Relaxed structures: Li2PdSb

One point defect at a time was put into Li2PdSb: Li vacancy (next to 4 Li and 4 Sb); Pd vacancy; Li-on-Sb antisite. The perfect cell has 32 atoms. Its lattice was held, and the atoms relaxed.

Li2PdSb (F-43m), relaxed in r2SCAN:
{"group": "F-43m", "cell": {"a": 6.343}, "sites": [["Li", "4a", 0, 0, 0], ["Li", "4d", 0.25, 0.25, 0.75], ["Pd", "4b", 0, 0, 0.5], ["Sb", "4c", 0.25, 0.25, 0.25]]}

Li2PdSb (F-43m), relaxed in r2SCAN+D3(BJ):
{"group": "F-43m", "cell": {"a": 6.283}, "sites": [["Li", "4a", 0, 0, 0], ["Li", "4d", 0.25, 0.25, 0.75], ["Pd", "4b", 0, 0, 0.5], ["Sb", "4c", 0.25, 0.25, 0.25]]}

A neutral Li vacancy (next to 4 Li and 4 Sb) in Li2PdSb (F-43m), 32-atom cell, relaxed in r2SCAN:
{"group": "F-43m", "cell": {"a": 12.687}, "sites": [["Li", "4b", 0, 0, 0.5], ["Li", "16e", 0.1152, 0.1152, 0.1152], ["Li", "16e", 0.1256, 0.1256, 0.6256], ["Li", "24g", 0.0005, 0.25, 0.25], ["Pd", "4c", 0.25, 0.25, 0.25], ["Pd", "4d", 0.25, 0.25, 0.75], ["Pd", "24f", 0, 0, 0.2534], ["Sb", "16e", 0.1224, 0.1224, 0.8776], ["Sb", "16e", 0.1253, 0.1253, 0.3747]]}

A neutral Li vacancy (next to 4 Li and 4 Sb) in Li2PdSb (F-43m), 32-atom cell, relaxed in PBEsol:
{"group": "F-43m", "cell": {"a": 12.589}, "sites": [["Li", "4b", 0, 0, 0.5], ["Li", "16e", 0.1172, 0.1172, 0.1172], ["Li", "16e", 0.1256, 0.1256, 0.6256], ["Li", "24g", 0.0004, 0.25, 0.75], ["Pd", "4c", 0.25, 0.25, 0.25], ["Pd", "4d", 0.25, 0.25, 0.75], ["Pd", "24f", 0, 0, 0.2534], ["Sb", "16e", 0.1217, 0.1217, 0.8783], ["Sb", "16e", 0.1254, 0.1254, 0.3746]]}

A neutral Li vacancy (next to 4 Li and 4 Sb) in Li2PdSb (F-43m), 32-atom cell, relaxed in r2SCAN+D3(BJ):
{"group": "F-43m", "cell": {"a": 12.567}, "sites": [["Li", "4b", 0, 0, 0.5], ["Li", "16e", 0.1162, 0.1162, 0.1162], ["Li", "16e", 0.1257, 0.1257, 0.6257], ["Li", "24g", 0, 0.25, 0.25], ["Pd", "4c", 0.25, 0.25, 0.25], ["Pd", "4d", 0.25, 0.25, 0.75], ["Pd", "24f", 0, 0, 0.2532], ["Sb", "16e", 0.1222, 0.1222, 0.8778], ["Sb", "16e", 0.1253, 0.1253, 0.3747]]}

A neutral Pd vacancy in Li2PdSb (F-43m), 32-atom cell, relaxed in r2SCAN:
{"group": "F-43m", "cell": {"a": 12.687}, "sites": [["Li", "4a", 0, 0, 0], ["Li", "4b", 0, 0, 0.5], ["Li", "16e", 0.1228, 0.1228, 0.1228], ["Li", "16e", 0.1303, 0.1303, 0.6303], ["Li", "24g", 0.0042, 0.25, 0.25], ["Pd", "4c", 0.25, 0.25, 0.25], ["Pd", "24f", 0, 0, 0.2511], ["Sb", "16e", 0.1244, 0.1244, 0.8756], ["Sb", "16e", 0.1245, 0.1245, 0.3755]]}

A neutral Pd vacancy in Li2PdSb (F-43m), 32-atom cell, relaxed in PBEsol:
{"group": "F-43m", "cell": {"a": 12.589}, "sites": [["Li", "4a", 0, 0, 0], ["Li", "4b", 0, 0, 0.5], ["Li", "16e", 0.123, 0.123, 0.123], ["Li", "16e", 0.1303, 0.1303, 0.6303], ["Li", "24g", 0.0047, 0.25, 0.25], ["Pd", "4c", 0.25, 0.25, 0.25], ["Pd", "24f", 0, 0, 0.251], ["Sb", "16e", 0.1245, 0.1245, 0.3755], ["Sb", "16e", 0.1249, 0.1249, 0.8751]]}

A neutral Pd vacancy in Li2PdSb (F-43m), 32-atom cell, relaxed in r2SCAN+D3(BJ):
{"group": "F-43m", "cell": {"a": 12.567}, "sites": [["Li", "4a", 0, 0, 0], ["Li", "4b", 0, 0, 0.5], ["Li", "16e", 0.1229, 0.1229, 0.1229], ["Li", "16e", 0.131, 0.131, 0.631], ["Li", "24g", 0.0043, 0.25, 0.25], ["Pd", "4c", 0.25, 0.25, 0.25], ["Pd", "24f", 0, 0, 0.251], ["Sb", "16e", 0.1246, 0.1246, 0.3754], ["Sb", "16e", 0.1254, 0.1254, 0.8746]]}

A neutral Li-on-Sb antisite in Li2PdSb (F-43m), 32-atom cell, relaxed in r2SCAN:
{"group": "F-43m", "cell": {"a": 12.687}, "sites": [["Li", "4a", 0, 0, 0], ["Li", "4c", 0.25, 0.25, 0.25], ["Li", "4d", 0.25, 0.25, 0.75], ["Li", "16e", 0.1239, 0.1239, 0.1239], ["Li", "16e", 0.1257, 0.1257, 0.6257], ["Li", "24f", 0, 0, 0.2524], ["Pd", "16e", 0.1241, 0.1241, 0.3759], ["Pd", "16e", 0.1297, 0.1297, 0.8703], ["Sb", "4b", 0, 0, 0.5], ["Sb", "24g", 0.0019, 0.25, 0.25]]}

A neutral Li-on-Sb antisite in Li2PdSb (F-43m), 32-atom cell, relaxed in PBEsol:
{"group": "F-43m", "cell": {"a": 12.589}, "sites": [["Li", "4a", 0, 0, 0], ["Li", "4c", 0.25, 0.25, 0.25], ["Li", "4d", 0.25, 0.25, 0.75], ["Li", "16e", 0.1229, 0.1229, 0.1229], ["Li", "16e", 0.1257, 0.1257, 0.6257], ["Li", "24f", 0, 0, 0.2521], ["Pd", "16e", 0.1242, 0.1242, 0.3758], ["Pd", "16e", 0.1297, 0.1297, 0.8703], ["Sb", "4b", 0, 0, 0.5], ["Sb", "24g", 0.0021, 0.25, 0.25]]}

A neutral Li-on-Sb antisite in Li2PdSb (F-43m), 32-atom cell, relaxed in r2SCAN+D3(BJ):
{"group": "F-43m", "cell": {"a": 12.567}, "sites": [["Li", "4a", 0, 0, 0], ["Li", "4c", 0.25, 0.25, 0.25], ["Li", "4d", 0.25, 0.25, 0.75], ["Li", "16e", 0.1227, 0.1227, 0.1227], ["Li", "16e", 0.1255, 0.1255, 0.6255], ["Li", "24f", 0, 0, 0.2523], ["Pd", "16e", 0.1241, 0.1241, 0.3759], ["Pd", "16e", 0.1285, 0.1285, 0.8715], ["Sb", "4b", 0, 0, 0.5], ["Sb", "24g", 0.002, 0.25, 0.25]]}
